Ba4ZrAgO8 (Cmmm)

Ba4ZrAgO8 was modelled from Ba2CuO4 (I4/mmm) by replacing 50% of the Cu by Ag in an ordered pattern, then replacing Cu by Zr.

We optimised the atoms and lattice with plane-wave r2SCAN in VASP, keeping the symmetry. We then ran SOGGA (VASP) on the result. For comparison we relaxed it with PBEsol (VASP) and the machine-learned potential SevenNet-0.

Computing times, on virtual CPUs of a shared AMD EPYC server
Method | k-points | One run
r2SCAN (VASP) | 6×6×6 | not given
r2SCAN (GPAW) | 6×6×6 | 24 min on 8 CPUs
PBEsol (VASP) | 6×6×6 | not given
SOGGA (VASP) | 6×6×6 | not given
SevenNet-0 | n/a | under 1 s on 1 CPU
One run is the wall time to compute the 14-atom cell from scratch, at fixed geometry with those k-points, plus any analysis of its bands, orbitals and charges, which differs between methods.

SOGGA is a GGA for solids, which keeps the gradient expansion to second order. The density of states is a broadened average over interpolated bands, and can be 20% or more from the value at the Fermi level itself.

data_Ba4ZrAgO8
_symmetry_space_group_name_H-M 'Cmmm'
_symmetry_Int_Tables_number 65
_cell_length_a 5.922
_cell_length_b 13.257
_cell_length_c 5.902
_cell_angle_alpha 90
_cell_angle_beta 90
_cell_angle_gamma 90
loop_
_atom_site_label
_atom_site_fract_x
_atom_site_fract_y
_atom_site_fract_z
O1 0.255 0 0.2509
O2 0 0.3404 0.5
O3 0 0.1553 0
Ag1 0 0 0
Zr1 0 0.5 0.5
Ba1 0 0.1443 0.5
Ba2 0 0.3548 0

At 0 K, SevenNet-0 finds it unstable, with imaginary vibration in a supercell of 56 atoms (down to 37i cm⁻¹).

Property | Method and value
Formation energy (eV/atom) | r2SCAN gives −2.590, PBEsol gives −2.441
Volume per atom (Å³) | r2SCAN gives 16.55, PBEsol gives 16.12, SevenNet-0 gives 17.44
Bulk modulus (GPa) | SevenNet-0 gives 87
Density of states within 0.4 eV of E_F (states/eV per atom) | r2SCAN gives 0.15, PBEsol gives 0.18, SOGGA gives 0.19

It has no band gap in r2SCAN, and the states at the Fermi level are mainly O p and Ag d.